Relaxed structures from a DFT study of interstitial Mn in ZrO2 (Pca21)

They can include metastable forms and reference structures, such as a clean host or a free molecule. Learned potentials proposed many of the starting structures, and made any amorphous part.

A periodic cell (MnO128Zr64, charge -1), relaxed in r2SCAN:
193
Lattice="0 10.1442 10.1948 0 10.1442 -10.1948 -10.5722 10.1442 0" pbc="T T T"
O -1.263 10.354 -8.925
O -3.865 15.037 -8.926
O -6.502 15.412 -8.929
O -9.3 19.87 -8.82
O -1.959 13.057 -8.342
O -7.215 18.096 -8.346
Zr -2.798 11.322 -7.667
Zr -5.442 14.039 -7.67
Zr -0.222 8.933 -7.634
Zr -8.1 16.406 -7.649
O -1.439 10.32 -6.361
O -4.067 15.03 -6.375
O -6.706 15.403 -6.378
O -9.377 20.087 -6.321
O -5.986 13.025 -5.855
O -0.726 7.933 -5.779
O -3.344 12.332 -5.823
O -0.715 13.035 -5.815
O -8.625 17.395 -5.801
O -3.347 17.406 -5.831
O -5.982 18.1 -5.816
O -8.658 22.503 -5.805
Zr -2.491 8.952 -5.092
Zr -5.116 11.336 -5.117
Zr -7.758 14.031 -5.116
Zr -2.482 14.03 -5.104
Zr -10.399 16.382 -5.093
Zr -5.122 16.395 -5.106
Zr -7.768 19.111 -5.102
Zr -10.403 21.486 -5.097
O -1.191 5.245 -3.803
O -3.86 9.964 -3.831
O -6.491 10.319 -3.841
O -1.211 10.329 -3.823
O -9.121 15.025 -3.81
O -3.855 15.033 -3.823
O -6.496 15.401 -3.832
O -1.216 15.408 -3.821
O -9.135 20.111 -3.806
O -3.857 20.101 -3.82
O -6.496 20.484 -3.822
O -9.14 25.183 -3.811
O -4.553 12.34 -3.291
O -7.177 13.003 -3.335
O -1.909 13.028 -3.29
O -9.856 17.422 -3.283
O -4.579 17.409 -3.277
O -7.213 18.116 -3.269
O -1.937 18.098 -3.286
O -9.858 22.481 -3.259
O -7.213 23.177 -3.281
O -1.936 7.964 -3.249
Zr -0.143 8.976 -2.561
Zr -8.113 11.326 -2.635
Zr -2.777 11.325 -2.583
Zr -5.446 14.024 -2.56
Zr -0.149 14.046 -2.552
Zr -8.094 16.423 -2.567
Zr -2.803 16.405 -2.558
Zr -5.437 19.115 -2.557
Zr -8.079 21.479 -2.553
Zr -0.136 3.854 -2.512
Zr -2.793 6.254 -2.542
Zr -5.453 8.957 -2.541
O -1.433 5.259 -1.26
O -3.998 9.917 -1.293
O -6.714 10.414 -1.276
O -1.392 10.354 -1.276
O -4.058 15.034 -1.276
O -9.382 15.119 -1.28
O -1.414 15.421 -1.278
O -6.679 15.456 -1.301
O -9.341 20.108 -1.274
O -4.065 20.114 -1.277
O -6.702 20.488 -1.278
O -9.346 25.181 -1.266
O -8.709 12.539 -0.98
O -3.287 12.375 -0.79
O -0.703 2.873 -0.699
O -3.34 7.256 -0.712
O -6.004 7.98 -0.734
O -0.694 7.97 -0.733
O -5.993 13.033 -0.728
O -0.676 13.054 -0.72
O -8.625 17.425 -0.715
O -3.351 17.418 -0.737
O -5.98 18.126 -0.714
O -0.717 18.103 -0.724
O -8.621 22.48 -0.725
O -3.353 22.482 -0.733
O -5.988 23.181 -0.736
O -8.674 27.57 -0.737
Zr -2.466 3.874 -0.001
Zr -5.129 6.275 -0.013
Zr -7.798 9.031 0.033
Zr -2.453 8.961 -0.017
Zr -4.937 11.325 0.019
Zr -2.455 14.061 -0.017
Zr -7.789 14.175 -0.014
Zr -10.427 16.422 0.003
Zr -5.103 16.426 -0.02
Zr -7.76 19.119 -0.011
Zr -2.468 19.138 -0.018
Zr -10.398 21.486 -0.011
Zr -5.123 21.481 -0.013
Zr -7.76 24.188 -0.014
Zr -10.398 26.567 0.007
Zr -10.249 11.318 0.067
Mn -7.322 11.723 0.145
O -1.221 5.271 1.282
O -3.799 9.941 1.308
O -6.473 10.342 1.267
O -1.194 10.333 1.273
O -9.172 15.045 1.301
O -3.869 15.024 1.27
O -6.509 15.446 1.276
O -1.231 15.4 1.275
O -9.137 20.111 1.265
O -3.876 20.096 1.268
O -6.498 20.486 1.27
O -9.138 25.153 1.275
O -7.21 12.983 1.728
O -4.576 7.268 1.825
O -1.913 7.942 1.809
O -4.522 12.35 1.838
O -1.917 13.021 1.798
O -9.853 17.42 1.822
O -4.579 17.4 1.826
O -7.227 18.121 1.834
O -1.954 18.086 1.814
O -9.856 22.478 1.826
O -4.571 22.481 1.809
O -7.209 23.174 1.806
O -9.908 12.318 1.885
O -9.91 27.46 1.892
Zr -2.805 6.255 2.531
Zr -0.152 8.964 2.535
Zr -8.167 11.255 2.537
Zr -5.456 14.035 2.528
Zr -0.156 14.038 2.531
Zr -2.812 16.389 2.543
Zr -5.44 19.11 2.53
Zr -8.078 21.479 2.528
Zr -0.178 3.902 2.559
Zr -5.444 8.959 2.556
Zr -2.766 11.339 2.567
Zr -8.092 16.426 2.556
O -1.429 5.264 3.828
O -4.064 9.961 3.833
O -6.705 10.319 3.826
O -1.417 10.315 3.82
O -9.361 15.041 3.837
O -4.074 15.017 3.82
O -6.717 15.389 3.812
O -1.428 15.397 3.831
O -9.34 20.096 3.801
O -4.07 20.099 3.817
O -6.702 20.475 3.813
O -9.353 25.155 3.833
O -6.002 13.018 4.332
O -0.724 13.009 4.333
O -0.704 7.956 4.365
O -3.337 12.328 4.392
O -8.634 17.406 4.373
O -3.353 17.398 4.371
O -5.993 18.085 4.354
O -8.626 22.47 4.352
Zr -2.481 8.955 5.094
Zr -5.127 11.332 5.087
Zr -7.772 14.034 5.098
Zr -2.467 14.028 5.107
Zr -10.415 16.409 5.103
Zr -5.124 16.397 5.088
Zr -7.751 19.103 5.074
Zr -10.409 21.467 5.055
O -9.154 20.088 6.333
O -1.215 10.337 6.355
O -3.846 15.046 6.37
O -6.489 15.408 6.369
O -9.869 22.489 6.828
O -4.573 12.348 6.908
O -1.925 13.032 6.934
O -9.87 17.412 6.918
O -4.572 17.426 6.918
O -7.215 18.1 6.902
Zr -0.168 8.978 7.641
Zr -2.789 11.324 7.641
Zr -5.438 14.04 7.639
Zr -8.1 16.427 7.659
O -1.43 10.314 8.896
O -4.072 15.04 8.917
O -6.708 15.419 8.918
O -9.348 20.111 8.878

A periodic cell (MnO128Zr64, charge -3), relaxed in r2SCAN:
193
Lattice="0 10.1442 10.1948 0 10.1442 -10.1948 -10.5722 10.1442 0" pbc="T T T"
O -1.208 10.333 -8.934
O -3.84 15.029 -8.897
O -6.49 15.415 -8.914
O -9.14 20.101 -8.929
O -1.911 13.036 -8.351
O -7.242 18.123 -8.325
Zr -0.144 8.966 -7.677
Zr -2.808 11.33 -7.66
Zr -8.084 16.396 -7.658
Zr -5.455 14.025 -7.64
O -1.344 10.372 -6.387
O -4.071 15.036 -6.368
O -6.713 15.428 -6.365
O -9.323 20.083 -6.384
O -0.659 7.927 -5.863
O -3.356 12.355 -5.842
O -6.035 13.049 -5.845
O -0.689 13.046 -5.798
O -8.621 17.387 -5.815
O -3.348 17.403 -5.822
O -5.98 18.111 -5.814
O -8.634 22.463 -5.835
Zr -2.352 8.955 -5.085
Zr -5.17 11.279 -5.101
Zr -7.757 14.019 -5.104
Zr -2.49 14.025 -5.109
Zr -10.399 16.378 -5.11
Zr -5.126 16.394 -5.113
Zr -7.764 19.099 -5.126
Zr -10.392 21.471 -5.123
O -3.917 9.885 -3.907
O -6.51 20.466 -3.852
O -1.215 5.25 -3.819
O -1.201 10.349 -3.801
O -9.156 15.037 -3.819
O -3.87 15.018 -3.826
O -6.498 15.427 -3.816
O -1.236 15.401 -3.818
O -9.147 20.094 -3.842
O -3.86 20.095 -3.845
O -9.182 25.147 -3.81
O -6.635 10.538 -3.747
O -1.945 13.012 -3.265
O -9.873 17.408 -3.289
O -4.572 17.403 -3.295
O -7.231 18.097 -3.291
O -1.938 18.102 -3.289
O -9.861 22.48 -3.282
O -7.209 23.149 -3.27
O -1.952 7.944 -3.241
O -4.573 12.327 -3.248
O -7.256 13.098 -3.234
Zr -5.473 8.884 -2.631
Zr -8.126 11.326 -2.555
Zr -2.836 11.297 -2.576
Zr -5.463 14.023 -2.552
Zr -0.183 14.029 -2.566
Zr -8.09 16.395 -2.559
Zr -2.805 16.396 -2.574
Zr -5.444 19.102 -2.591
Zr -8.094 21.469 -2.577
Zr -0.156 3.886 -2.549
Zr -2.786 6.206 -2.489
Zr -0.153 8.949 -2.543
O -4.043 9.926 -1.314
O -6.702 10.321 -1.259
O -1.419 10.332 -1.28
O -9.344 15.024 -1.256
O -4.073 15.029 -1.276
O -6.718 15.411 -1.255
O -1.437 15.402 -1.274
O -9.357 20.117 -1.307
O -4.062 20.086 -1.313
O -6.695 20.481 -1.328
O -9.371 25.16 -1.264
O -1.39 5.237 -1.24
O -8.655 17.427 -0.778
O -3.337 17.407 -0.766
O -5.988 18.096 -0.792
O -0.698 2.865 -0.728
O -0.682 7.963 -0.706
O -8.632 12.342 -0.684
O -3.344 12.313 -0.735
O -5.984 13.025 -0.715
O -0.715 13.034 -0.729
O -0.694 18.1 -0.725
O -8.633 22.472 -0.737
O -3.319 22.454 -0.728
O -5.992 23.166 -0.725
O -8.637 27.518 -0.673
O -3.268 7.194 -0.602
O -5.99 7.952 -0.624
Zr -7.762 19.123 -0.067
Zr -2.467 3.868 0.023
Zr -5.099 6.248 -0.026
Zr -7.743 8.946 -0.018
Zr -2.475 8.959 -0.008
Zr -10.399 11.325 -0.005
Zr -5.127 11.297 -0.042
Zr -7.754 14.044 0.027
Zr -2.494 14.028 -0.013
Zr -10.37 16.403 0.028
Zr -5.12 16.415 -0.011
Zr -2.477 19.098 -0.021
Zr -10.424 21.476 -0.03
Zr -5.106 21.463 -0.037
Zr -7.766 24.17 0.007
Zr -10.421 26.545 0.001
O -9.172 20.098 1.222
O -3.838 20.14 1.205
O -6.542 20.535 1.206
O -1.188 5.263 1.291
O -3.869 9.949 1.253
O -6.5 10.333 1.272
O -1.23 10.345 1.264
O -3.853 15.032 1.269
O -9.092 15.069 1.312
O -6.454 15.409 1.303
O -1.223 15.399 1.276
O -9.147 25.175 1.277
O -4.518 17.45 1.729
O -7.243 18.096 1.652
O -1.94 7.972 1.843
O -9.858 12.339 1.834
O -4.582 12.326 1.814
O -7.21 13.019 1.827
O -1.952 13.032 1.82
O -1.914 18.104 1.815
O -9.894 22.502 1.778
O -4.567 22.505 1.781
O -7.237 23.199 1.82
O -9.861 27.542 1.828
O -4.59 7.247 1.851
O -9.853 17.413 1.855
Zr -2.8 6.261 2.539
Zr -5.449 8.952 2.529
Zr -0.152 8.977 2.54
Zr -8.076 11.321 2.525
Zr -2.82 11.33 2.527
Zr -0.17 14.035 2.541
Zr -2.839 16.407 2.541
Zr -5.479 19.125 2.494
Zr -8.121 21.469 2.498
Zr -0.135 3.908 2.561
Zr -5.433 14.037 2.577
Zr -8.013 16.486 2.642
O -3.983 20.138 3.734
O -6.761 20.56 3.734
O -1.432 5.264 3.827
O -4.069 9.951 3.803
O -6.702 10.331 3.809
O -1.444 10.336 3.813
O -9.369 15.043 3.849
O -4.037 15.02 3.821
O -6.756 15.282 3.836
O -1.421 15.425 3.829
O -9.392 20.158 3.763
O -9.354 25.172 3.817
O -6.177 17.8 3.978
O -8.672 22.511 4.349
O -0.712 7.97 4.375
O -3.353 12.325 4.371
O -5.991 12.994 4.391
O -0.725 13.028 4.353
O -8.654 17.415 4.434
O -3.396 17.445 4.35
Mn -4.836 18.81 4.944
Zr -2.48 8.962 5.074
Zr -5.121 11.316 5.085
Zr -7.787 14.018 5.107
Zr -2.483 14.037 5.074
Zr -10.405 16.424 5.101
Zr -10.4 21.452 5.069
Zr -7.517 19.108 5.16
Zr -5.13 16.403 5.275
O -9.189 20.086 6.349
O -1.235 10.339 6.357
O -3.849 14.957 6.407
O -6.584 15.388 6.426
O -4.588 12.307 6.942
O -1.93 13.025 6.922
O -9.87 22.489 6.906
O -9.911 17.359 6.974
O -7.317 18.125 7.068
O -4.643 17.133 7.333
Zr -0.151 8.971 7.61
Zr -2.797 11.324 7.626
Zr -5.446 14.028 7.656
Zr -8.129 16.372 7.675
O -1.417 10.322 8.905
O -6.709 15.387 8.944
O -9.351 20.096 8.919
O -4.026 14.941 8.969

A periodic cell (MnO128Zr64, charge +5, atomic moments summing to 2 μB), relaxed in r2SCAN:
193
Lattice="0 10.1442 10.1948 0 10.1442 -10.1948 -10.5722 10.1442 0" pbc="T T T"
O -1.056 10.246 -8.874
O -3.844 15.027 -8.921
O -6.477 15.432 -8.908
O -1.82 12.949 -8.427
O -7.139 18.145 -8.351
Zr -2.791 11.312 -7.602
Zr -5.429 14.03 -7.647
Zr -8.043 16.391 -7.636
Zr -0.199 8.853 -7.527
O -9.375 20.187 -6.463
O -4.059 15.031 -6.365
O -6.716 15.394 -6.365
O -1.46 10.287 -6.324
O -6.69 20.338 -6.3
O -0.746 13.026 -5.861
O -3.371 17.433 -5.868
O -8.726 17.465 -5.938
O -6.002 18.031 -5.854
O -0.758 7.892 -5.82
O -3.369 12.325 -5.824
O -5.987 13.021 -5.816
O -8.749 22.54 -5.67
Zr -2.53 8.926 -5.068
Zr -5.131 11.32 -5.086
Zr -7.754 14.009 -5.1
Zr -2.485 14.025 -5.098
Zr -10.407 16.346 -5.083
Zr -5.11 16.384 -5.099
Zr -10.501 21.492 -5.062
Zr -7.767 19.015 -5.047
O -9.154 20.092 -3.868
O -1.208 5.251 -3.811
O -3.875 9.946 -3.814
O -6.51 10.317 -3.751
O -1.234 10.294 -3.813
O -9.138 15.022 -3.822
O -3.87 14.996 -3.803
O -6.492 15.38 -3.827
O -1.226 15.376 -3.814
O -3.857 20.1 -3.815
O -6.493 20.453 -3.802
O -9.15 25.146 -3.816
O -1.912 7.936 -3.268
O -1.9 12.977 -3.33
O -9.812 17.423 -3.324
O -4.558 17.396 -3.287
O -7.185 18.065 -3.299
O -1.926 18.063 -3.311
O -7.169 23.139 -3.345
O -4.567 12.315 -3.243
O -7.197 13.008 -3.249
O -9.886 22.431 -3.224
Zr -8.137 11.29 -2.672
Zr -0.173 3.881 -2.573
Zr -0.133 8.967 -2.57
Zr -2.759 11.299 -2.598
Zr -5.413 14.034 -2.598
Zr -8.085 16.406 -2.575
Zr -2.801 16.389 -2.561
Zr -8.073 21.458 -2.567
Zr -2.785 6.249 -2.549
Zr -5.438 8.901 -2.546
Zr -0.153 14.004 -2.54
Zr -5.412 19.105 -2.535
O -1.416 5.253 -1.27
O -4.008 9.913 -1.276
O -1.391 10.339 -1.273
O -9.366 15.054 -1.284
O -6.658 15.385 -1.302
O -1.415 15.406 -1.272
O -9.321 20.078 -1.291
O -4.058 20.097 -1.256
O -6.692 20.472 -1.264
O -9.343 25.156 -1.272
O -4.081 14.986 -1.249
O -6.871 10.397 -1.117
O -8.671 27.526 -0.859
O -0.7 2.872 -0.774
O -0.674 7.955 -0.757
O -8.655 12.421 -0.765
O -3.272 12.398 -0.806
O -0.734 18.068 -0.78
O -8.605 22.482 -0.752
O -3.354 22.505 -0.768
O -3.351 7.268 -0.741
O -6.033 7.981 -0.714
O -0.682 13.042 -0.711
O -8.605 17.37 -0.726
O -3.35 17.394 -0.744
O -5.987 18.081 -0.741
O -5.985 23.17 -0.731
O -6.137 12.829 -0.516
Zr -2.479 3.891 -0.025
Zr -5.099 6.24 -0.014
Zr -2.403 8.926 -0.008
Zr -10.508 11.307 -0.041
Zr -4.735 11.315 0.037
Zr -2.42 14.08 0.013
Zr -7.837 14.293 -0.049
Zr -10.422 16.44 0.005
Zr -5.085 16.421 -0.002
Zr -7.745 19.108 -0.01
Zr -2.464 19.067 0.007
Zr -10.366 21.476 -0.02
Zr -5.1 21.476 0.001
Zr -7.758 24.17 0.005
Zr -10.406 26.537 -0.049
Zr -7.834 8.728 0.08
Mn -7.386 11.571 0.241
O -8.686 10.477 1.06
O -1.234 5.279 1.275
O -3.716 9.983 1.316
O -1.143 10.347 1.293
O -6.274 10.507 1.326
O -9.16 15.075 1.302
O -3.82 15.057 1.285
O -6.505 15.333 1.272
O -1.162 15.436 1.294
O -9.101 20.114 1.269
O -3.784 20.116 1.296
O -6.454 20.47 1.292
O -9.121 25.268 1.285
O -7.509 12.877 1.581
O -9.651 27.855 1.552
O -4.538 7.29 1.779
O -1.88 7.938 1.792
O -9.972 12.4 1.848
O -4.439 12.419 1.787
O -1.878 13.048 1.81
O -9.835 17.42 1.817
O -4.548 17.412 1.805
O -1.893 18.049 1.821
O -7.187 18.082 1.807
O -9.799 22.515 1.79
O -4.504 22.504 1.813
O -7.182 23.176 1.82
Zr -2.807 6.278 2.534
Zr -0.127 8.97 2.543
Zr -0.126 14.022 2.542
Zr -5.377 14.056 2.537
Zr -5.423 19.1 2.549
Zr -8.061 21.472 2.544
Zr -0.196 4.028 2.591
Zr -5.36 8.936 2.588
Zr -2.701 11.371 2.611
Zr -2.784 16.389 2.56
Zr -8.077 16.455 2.59
Zr -7.98 11.415 2.976
O -1.44 5.277 3.832
O -4.056 9.986 3.846
O -9.347 15.047 3.848
O -4.09 14.991 3.826
O -6.679 15.356 3.821
O -1.419 15.383 3.841
O -9.337 20.104 3.812
O -4.078 20.091 3.843
O -9.333 25.188 3.822
O -1.407 10.315 3.854
O -6.698 20.473 3.855
O -6.232 12.788 4.039
O -0.726 12.991 4.331
O -6.003 18.069 4.341
O -0.706 7.949 4.36
O -3.408 12.371 4.371
O -8.63 17.397 4.381
O -3.367 17.379 4.363
O -8.637 22.469 4.382
Zr -2.47 8.94 5.106
Zr -5.112 11.308 5.119
Zr -2.473 14.026 5.11
Zr -7.757 14.092 5.135
Zr -10.435 16.42 5.123
Zr -5.121 16.401 5.089
Zr -7.751 19.089 5.084
Zr -10.417 21.452 5.077
O -9.157 20.067 6.339
O -1.212 10.325 6.396
O -3.849 15.044 6.373
O -6.486 15.377 6.367
O -4.557 12.355 6.865
O -1.911 13.013 6.896
O -9.85 17.395 6.897
O -4.561 17.424 6.901
O -7.189 18.072 6.902
O -9.846 22.474 6.903
Zr -0.168 8.933 7.635
Zr -2.8 11.32 7.638
Zr -8.08 16.364 7.602
Zr -5.427 14.016 7.668
O -4.054 15.034 8.922
O -6.702 15.407 8.922
O -9.431 20.136 8.905
O -1.464 10.326 8.958

A periodic cell (MnO128Zr64, charge -2, atomic moments summing to 1.1 μB), relaxed in r2SCAN:
193
Lattice="0 10.1442 10.1948 0 10.1442 -10.1948 -10.5722 10.1442 0" pbc="T T T"
O -1.258 10.344 -8.932
O -3.873 15.028 -8.921
O -6.508 15.406 -8.928
O -9.284 19.877 -8.826
O -7.216 18.088 -8.353
O -1.974 13.062 -8.33
Zr -2.796 11.317 -7.673
Zr -5.447 14.034 -7.671
Zr -0.215 8.936 -7.639
Zr -8.102 16.403 -7.65
O -1.435 10.323 -6.364
O -4.075 15.024 -6.373
O -6.713 15.396 -6.377
O -9.374 20.086 -6.324
O -5.986 13.02 -5.859
O -0.72 7.931 -5.782
O -3.342 12.328 -5.823
O -0.716 13.044 -5.786
O -8.628 17.393 -5.804
O -3.354 17.4 -5.827
O -5.991 18.096 -5.82
O -8.652 22.495 -5.766
Zr -2.483 8.948 -5.098
Zr -5.118 11.331 -5.12
Zr -7.762 14.02 -5.111
Zr -2.489 14.027 -5.099
Zr -10.404 16.378 -5.086
Zr -5.13 16.391 -5.107
Zr -7.77 19.11 -5.108
Zr -10.403 21.485 -5.097
O -6.485 10.302 -3.873
O -1.182 5.229 -3.795
O -3.855 9.955 -3.838
O -1.212 10.325 -3.826
O -9.116 15.021 -3.803
O -3.86 15.031 -3.823
O -6.5 15.395 -3.832
O -1.217 15.404 -3.818
O -9.139 20.104 -3.809
O -3.862 20.091 -3.824
O -6.501 20.48 -3.823
O -9.139 25.174 -3.807
O -1.933 7.953 -3.256
O -4.555 12.33 -3.29
O -7.172 12.986 -3.346
O -1.921 13.03 -3.278
O -9.856 17.417 -3.281
O -4.587 17.403 -3.276
O -7.218 18.111 -3.27
O -1.947 18.086 -3.299
O -7.221 23.177 -3.262
O -9.87 22.468 -3.243
Zr -5.446 8.959 -2.56
Zr -0.147 8.969 -2.565
Zr -8.105 11.306 -2.612
Zr -2.782 11.32 -2.583
Zr -5.462 14.017 -2.552
Zr -0.153 14.04 -2.554
Zr -8.09 16.414 -2.555
Zr -2.807 16.398 -2.557
Zr -5.444 19.108 -2.559
Zr -8.085 21.476 -2.556
Zr -0.12 3.827 -2.491
Zr -2.792 6.241 -2.544
O -1.438 5.252 -1.255
O -3.982 9.905 -1.299
O -6.632 10.345 -1.33
O -1.391 10.35 -1.281
O -4.057 15.025 -1.278
O -9.392 15.134 -1.274
O -1.42 15.41 -1.277
O -6.677 15.451 -1.302
O -9.343 20.102 -1.277
O -4.073 20.105 -1.279
O -6.706 20.484 -1.281
O -9.352 25.165 -1.264
O -8.756 12.572 -1.048
O -3.3 12.361 -0.786
O -0.709 2.875 -0.679
O -3.336 7.244 -0.708
O -5.999 7.953 -0.742
O -0.698 7.967 -0.735
O -6.004 13.035 -0.728
O -0.686 13.045 -0.72
O -8.629 17.427 -0.712
O -3.357 17.413 -0.742
O -5.984 18.121 -0.714
O -0.724 18.086 -0.733
O -8.624 22.471 -0.72
O -3.354 22.47 -0.728
O -5.99 23.174 -0.73
O -8.671 27.549 -0.735
Zr -2.471 3.866 0.001
Zr -5.131 6.265 -0.012
Zr -7.792 9.021 0.01
Zr -2.458 8.957 -0.021
Zr -4.974 11.308 0.002
Zr -2.469 14.049 -0.016
Zr -7.794 14.16 0.03
Zr -10.434 16.418 0.009
Zr -5.112 16.41 -0.023
Zr -7.763 19.113 -0.009
Zr -2.469 19.129 -0.021
Zr -10.404 21.478 -0.018
Zr -5.123 21.474 -0.015
Zr -7.765 24.184 -0.014
Zr -10.401 26.558 0.002
Zr -10.204 11.322 0.082
Mn -7.427 11.722 0.083
O -1.238 5.275 1.285
O -3.825 9.927 1.298
O -1.208 10.331 1.265
O -6.515 10.353 1.258
O -9.199 15.038 1.317
O -3.871 15.025 1.267
O -1.233 15.393 1.275
O -6.516 15.474 1.285
O -9.147 20.107 1.258
O -3.876 20.092 1.264
O -6.501 20.482 1.262
O -9.142 25.148 1.279
O -4.583 7.261 1.828
O -1.923 7.942 1.813
O -4.537 12.331 1.837
O -1.926 13.018 1.801
O -9.856 17.42 1.826
O -4.578 17.399 1.823
O -7.234 18.125 1.842
O -1.952 18.081 1.811
O -9.864 22.475 1.817
O -4.579 22.472 1.812
O -7.214 23.168 1.803
O -9.948 12.306 1.948
O -7.198 13.069 1.878
O -9.909 27.462 1.881
Zr -2.818 6.253 2.534
Zr -5.461 8.964 2.544
Zr -0.162 8.962 2.532
Zr -8.161 11.298 2.544
Zr -5.461 14.032 2.537
Zr -0.161 14.034 2.533
Zr -2.812 16.384 2.544
Zr -5.442 19.105 2.528
Zr -8.083 21.472 2.52
Zr -0.191 3.907 2.575
Zr -2.786 11.332 2.554
Zr -8.093 16.415 2.559
O -1.439 5.266 3.834
O -4.066 9.955 3.826
O -6.7 10.323 3.825
O -1.423 10.311 3.808
O -9.358 15.038 3.846
O -4.061 15.023 3.831
O -6.707 15.412 3.831
O -1.425 15.397 3.834
O -9.34 20.09 3.791
O -4.068 20.098 3.812
O -6.704 20.476 3.798
O -9.359 25.154 3.838
O -0.725 13.005 4.329
O -8.628 22.472 4.328
O -0.704 7.952 4.364
O -3.334 12.321 4.391
O -5.976 13.037 4.392
O -8.635 17.403 4.377
O -3.351 17.402 4.367
O -5.983 18.088 4.356
Zr -10.405 21.46 5.046
Zr -2.487 8.952 5.082
Zr -5.125 11.326 5.088
Zr -7.76 14.036 5.098
Zr -2.462 14.024 5.108
Zr -10.413 16.404 5.106
Zr -5.117 16.394 5.096
Zr -7.749 19.104 5.067
O -1.224 10.333 6.34
O -9.161 20.072 6.327
O -3.842 15.024 6.376
O -6.487 15.4 6.378
O -9.873 22.484 6.793
O -4.579 12.33 6.922
O -1.926 13.022 6.941
O -9.874 17.399 6.92
O -4.564 17.398 6.922
O -7.213 18.085 6.891
Zr -0.176 8.973 7.625
Zr -2.792 11.315 7.641
Zr -5.439 14.031 7.64
Zr -8.099 16.42 7.66
O -1.439 10.294 8.882
O -4.074 15.028 8.92
O -6.711 15.405 8.919
O -9.356 20.064 8.86
